W3MoFe8 (P3m1)

The starting structure is that of Fe2W (P6_3/mmc), with 1/4 of the W replaced by Mo in one ordered arrangement.

Structure relaxed by PBE in the program VASP. Relaxed separately: the machine-learned potential SevenNet-0.

Computing times, on virtual CPUs of a shared server
Method | k-points | One run
PBE (VASP) | 8×8×4 | 2 min on 12 CPUs
SevenNet-0 | n/a | under 1 s on 1 CPU
One run is the wall time to compute the 12-atom cell from scratch, at fixed geometry with those k-points, plus any analysis of its bands, orbitals and charges, which differs between methods.

Bulk W3MoFe8 was computed with parallel spins. At its relaxed geometry under PBE, one antiparallel start ends about 40 meV per magnetic atom higher, and no other order was tried.

data_W3MoFe8
_symmetry_space_group_name_H-M 'P3m1'
_symmetry_Int_Tables_number 156
_cell_length_a 4.665
_cell_length_b 4.665
_cell_length_c 7.779
_cell_angle_alpha 90
_cell_angle_beta 90
_cell_angle_gamma 120
loop_
_atom_site_label
_atom_site_fract_x
_atom_site_fract_y
_atom_site_fract_z
Fe1 0 0 0.9997
Fe2 0 0 0.5001
Fe3 0.1704 0.3409 0.2498
Fe4 0.3413 0.1707 0.75
Mo1 0.3333 0.6667 0.5696
W1 0.3333 0.6667 0.9308
W2 0.6667 0.3333 0.4313
W3 0.6667 0.3333 0.0693

At 0 K, SevenNet-0 finds no imaginary vibration in a supercell of 48 atoms.

Property | Method and value
Formation energy (eV/atom) | SevenNet-0 gives −0.137
Volume per atom (Å³) | SevenNet-0 gives 12.16
Bulk modulus (GPa) | SevenNet-0 gives 283

PBE in the program GPAW has no result, as it didn't converge within the allowed steps. Local-orbital PBE in the program CP2K has no result, as it didn't converge within the allowed steps.